Hexagonal TmGdCo12P7 from first principles

The starting structure is that of Tm2Co12P7 (P-6), with the Tm on one of its sites replaced by Gd.

VASP relaxed the atoms and the lattice in PBE+U, with PBE PAW potentials (P, Co, Gd, Tm_3), a 520 eV cutoff, Gaussian smearing of 0.1 eV, U = 6 eV on Gd f and 4×4×8 k-points along the computed cell's own vectors. The spins are collinear and spin–orbit coupling is left out, so no moment has an orbital part. An atom's moment is the part within a sphere round it, so the atoms' moments needn't add up to the cell's. In a test, such moments on V to Ni lay typically 0.2 to 0.4 μB from measured ordered moments. In a test, a search of spin orders like the one below ended with antiparallel spins for three in four known antiferromagnets, and with parallel ones for seven in eight ferromagnets.

Computing times, on virtual CPUs of a shared Intel Xeon server
Method | k-points | Work | Runs | Total CPU time
PBE+U (VASP) | 4×4×8 | 1 cell of 21 atoms, relaxed | 5 | 32 h
A total includes any relaxation, mostly from another method's geometry, and further runs for band edges, spin states, other properties or references, whose cells and meshes can differ.

The 4f electrons of Tm are frozen in the core, as in Tm³⁺, so no computed moment includes theirs. By Hund's rules the free ion has 7 μB, from spin and orbit together, and a crystal's field can lower that. The PBE+U formation energy is against the pure elements, each relaxed by the same method, and has no fitted corrections. In a test on known compounds, such values lay typically 0.05 eV per atom from measured enthalpies, and over 0.18 in one case of ten. It doesn't show whether the crystal is stable against other compounds.

The crystal is hexagonal, P-6 (No. 174), with a = 9.003 Å, c = 3.580 Å. These and the sites are of the conventional cell, and the computed one has 21 atoms.

Element | Site | Position | Spin moment in PBE+U, without the 4f electrons of Tm (μB)
P | 1c | 1/3, 2/3, 0 | 0.02
P | 3k | 0.4430, 0.0671, 1/2 | −0.01
P | 3j | 0.2198, 0.2584, 0 | 0.00
Co | 3j | 0.2716, 0.0392, 0 | −0.38
Co | 3k | 0.3831, 0.2827, 1/2 | −0.26
Co | 3j | 0.0610, 0.5484, 0 | −0.33
Co | 3k | 0.2027, 0.4332, 1/2 | −0.78
Gd | 1e | 2/3, 1/3, 0 | 6.88
Tm | 1b | 0, 0, 1/2 | 0.00

Net spin moment of the 21-atom cell, without the 4f electrons of Tm: PBE+U gives 2.05 μB
Formation energy: PBE+U gives −0.803 eV/atom
Volume: PBE+U gives 11.97 Å³ per atom

In PBE+U the state given has antiparallel spins that don't cancel, and no gap or one of under 0.1 eV. Its spins started with sizes of 2.5 μB on Co and 7 μB on Gd. The crystal was first relaxed from a start with the spin of Gd opposed to those of the 3d metals, and two other patterns of signs were then tried at that geometry. The first state is the one given. The nearest other had parallel spins, with a net moment of 12.06 μB for this cell, and lay within 1 meV per atom of Co or Gd of it, above or below. So small a difference leaves the true order open. The relaxation kept the symmetry of the atoms and their starting spins. Any distortions of under 0.02 Å were then averaged out.